Relaxed structures: Ga4Al4N7As

One point defect at a time was put into Ga4Al4N7As: N vacancy (site 2 of 7); Ga vacancy (site 1 of 4); O interstitial. The perfect cell has 32 atoms. Its lattice was held, and the atoms relaxed.

A neutral N vacancy (site 2 of 7) in Ga4Al4N7As (Cm), 32-atom cell, relaxed in r2SCAN:
31
Lattice="0 6.4869 0 1.4508 -3.2435 -5.4515 -10.9795 -1.6217 0.0008" pbc="T T T"
N -4.773 -3.244 -5.171
N -4.719 0.001 -5.168
Al -9.125 -3.238 -4.705
Al -9.449 -0.006 -4.689
Al -2.009 -0.011 -4.459
Al -1.984 3.253 -4.453
N -7.709 -0.002 -4.015
As 0.275 -0.087 -3.854
As 0.293 3.33 -3.851
Ga -4.715 0.001 -3.138
Ga -4.698 3.242 -3.134
Ga -7.495 -1.676 -2.936
Ga -7.5 1.68 -2.938
N -2.772 -0.002 -2.682
N -2.764 3.244 -2.682
N -5.57 -1.627 -2.404
N -5.574 1.626 -2.409
Al -10.441 -1.621 -1.584
Al -10.438 1.62 -1.581
Ga -2.307 1.618 -1.572
Ga -2.319 4.867 -1.576
N -8.543 -1.638 -1.237
N -8.54 1.642 -1.238
N -0.295 1.621 -1.064
N -0.308 4.864 -1.054
Al -5.47 1.618 -0.503
Al -5.461 4.869 -0.496
Ga -8.153 0.005 -0.202
Ga -8.077 3.245 -0.193
N -3.649 1.615 -0.019
N -3.631 4.87 -0.001

A neutral N vacancy (site 2 of 7) in Ga4Al4N7As (Cm), 32-atom cell, relaxed in PBEsol:
31
Lattice="0 6.4551 0 1.4514 -3.2276 -5.4678 -11.0124 -1.6138 -0.0069" pbc="T T T"
N -4.788 -3.228 -5.184
N -4.736 0 -5.18
Al -9.127 -3.22 -4.728
Al -9.477 -0.007 -4.706
Al -2.03 -0.011 -4.48
Al -2.003 3.236 -4.474
N -7.733 -0.002 -4.03
As 0.26 -0.103 -3.856
As 0.28 3.33 -3.856
Ga -4.731 0 -3.151
Ga -4.71 3.225 -3.147
Ga -7.52 -1.678 -2.952
Ga -7.525 1.688 -2.959
N -2.784 -0.002 -2.695
N -2.773 3.227 -2.695
N -5.593 -1.621 -2.418
N -5.596 1.619 -2.425
Al -10.471 -1.614 -1.585
Al -10.467 1.613 -1.584
Ga -2.31 1.61 -1.58
Ga -2.324 4.843 -1.584
N -8.561 1.636 -1.251
N -8.565 -1.631 -1.248
N -0.309 1.614 -1.061
N -0.325 4.84 -1.051
Al -5.488 1.61 -0.515
Al -5.479 4.844 -0.507
Ga -8.167 0.005 -0.209
Ga -8.099 3.228 -0.192
N -3.657 1.607 -0.037
N -3.639 4.845 -0.017

A neutral Ga vacancy (site 1 of 4) in Ga4Al4N7As (Cm), 32-atom cell, relaxed in r2SCAN:
31
Lattice="0 6.4869 0 1.4508 -3.2435 -5.4515 -10.9795 -1.6217 0.0008" pbc="T T T"
N -2.211 -1.622 -5.372
N -4.863 -0.003 -5.158
N -4.824 -3.243 -5.135
Al -9.524 -3.241 -4.643
Al -2.058 0.036 -4.409
Al -2.043 3.204 -4.419
N -7.822 -3.243 -3.937
N -7.613 0.008 -3.884
As 0.301 0.399 -3.918
As 0.319 2.829 -3.941
Ga -4.866 0.006 -3.13
Ga -4.8 3.236 -3.101
Ga -7.558 -1.592 -2.861
Ga -7.553 1.6 -2.847
N -2.898 0.024 -2.683
N -2.863 3.217 -2.681
N -5.637 -1.643 -2.349
N -5.629 1.642 -2.317
Ga -2.457 1.615 -1.563
Ga -2.451 4.87 -1.636
Al -10.536 -1.644 -1.525
Al -10.541 1.645 -1.538
N -0.495 4.867 -1.387
N -8.648 -1.663 -1.135
N -8.656 1.668 -1.136
N -0.419 1.622 -1.005
Al -5.553 4.851 -0.462
Al -5.526 1.634 -0.428
Ga -8.185 0.005 -0.14
Al -8.226 3.244 -0.086
N -3.725 4.862 -0.01

A neutral Ga vacancy (site 1 of 4) in Ga4Al4N7As (Cm), 32-atom cell, relaxed in PBEsol:
31
Lattice="0 6.4551 0 1.4514 -3.2276 -5.4678 -11.0124 -1.6138 -0.0069" pbc="T T T"
N -2.218 -1.614 -5.402
N -4.882 -0.003 -5.167
N -4.842 -3.227 -5.146
Al -9.548 -3.221 -4.667
Al -2.067 0.033 -4.424
Al -2.049 3.19 -4.434
N -7.84 -3.226 -3.956
As 0.324 2.815 -3.963
N -7.662 0.009 -3.908
As 0.297 0.392 -3.926
Ga -4.877 0.007 -3.141
Ga -4.815 3.22 -3.114
Ga -7.585 -1.583 -2.873
Ga -7.581 1.592 -2.861
N -2.911 0.023 -2.694
N -2.875 3.202 -2.693
N -5.66 -1.633 -2.36
N -5.654 1.633 -2.33
Al -10.571 1.638 -1.554
Ga -2.46 1.608 -1.57
Ga -2.46 4.846 -1.639
Al -10.566 -1.638 -1.531
N -0.509 4.843 -1.379
N -8.67 -1.653 -1.147
N -8.68 1.658 -1.15
N -0.43 1.616 -1.013
Al -5.569 4.827 -0.467
Al -5.541 1.626 -0.435
Ga -8.204 0.005 -0.143
Al -8.251 3.228 -0.088
N -3.731 4.837 -0.021

A neutral O interstitial in Ga4Al4N7As (Cm), 32-atom cell, relaxed in r2SCAN:
33
Lattice="0 6.4869 0 1.4508 -3.2435 -5.4515 -10.9795 -1.6217 0.0008" pbc="T T T"
N -2.152 -1.62 -5.445
N -4.633 -3.238 -5.146
N -4.647 -0.006 -5.147
Al -9.269 0.006 -4.768
Al -9.437 -3.248 -4.532
Al -2.138 0.008 -4.477
Al -2.153 3.234 -4.482
N -7.6 -3.248 -4.082
N -7.604 0.002 -4.031
As 0.056 0.406 -3.806
As 0.047 2.844 -3.81
Ga -4.683 0.002 -3.096
Ga -4.678 3.241 -3.103
Ga -7.422 -1.655 -2.942
Ga -7.413 1.653 -2.932
O -9.798 3.248 -2.817
N -2.777 0.004 -2.649
N -2.774 3.238 -2.648
N -5.549 -1.624 -2.408
N -5.536 1.623 -2.389
Al -10.346 -1.756 -1.671
Al -10.351 1.758 -1.673
Ga -2.332 4.864 -1.552
Ga -2.216 1.622 -1.521
N -8.429 -1.608 -1.226
N -8.439 1.606 -1.229
N -0.393 4.867 -0.995
N -0.243 1.623 -0.9
Al -5.407 1.619 -0.503
Al -5.457 4.868 -0.521
Ga -8.005 0.004 -0.22
Ga -7.977 3.237 -0.227
N -3.681 4.861 -0.05

A neutral O interstitial in Ga4Al4N7As (Cm), 32-atom cell, relaxed in PBEsol:
33
Lattice="0 6.4551 0 1.4514 -3.2276 -5.4678 -11.0124 -1.6138 -0.0069" pbc="T T T"
N -4.643 -3.222 -5.154
N -4.663 -0.006 -5.157
Al -9.3 0.008 -4.786
Al -9.47 -3.232 -4.554
Al -2.155 0.005 -4.502
Al -2.173 3.22 -4.509
N -7.626 -3.232 -4.102
N -7.627 0.002 -4.045
As 0.044 0.391 -3.814
As 0.032 2.844 -3.818
Ga -4.697 0.001 -3.108
Ga -4.691 3.225 -3.113
Ga -7.453 -1.649 -2.953
Ga -7.445 1.647 -2.943
O -9.816 3.232 -2.821
N -2.785 0.003 -2.666
N -2.781 3.223 -2.664
N -5.573 -1.617 -2.422
N -5.562 1.616 -2.405
Al -10.378 -1.734 -1.671
Al -10.384 1.737 -1.673
Ga -2.333 4.84 -1.561
Ga -2.219 1.614 -1.539
N -8.45 -1.598 -1.231
N -8.461 1.596 -1.235
N -0.404 4.843 -0.997
N -0.241 1.615 -0.91
Al -5.426 1.612 -0.516
Al -5.475 4.843 -0.531
Ga -8.019 0.004 -0.216
Ga -8 3.221 -0.226
N -3.686 4.836 -0.068
N -3.61 1.616 -0.021
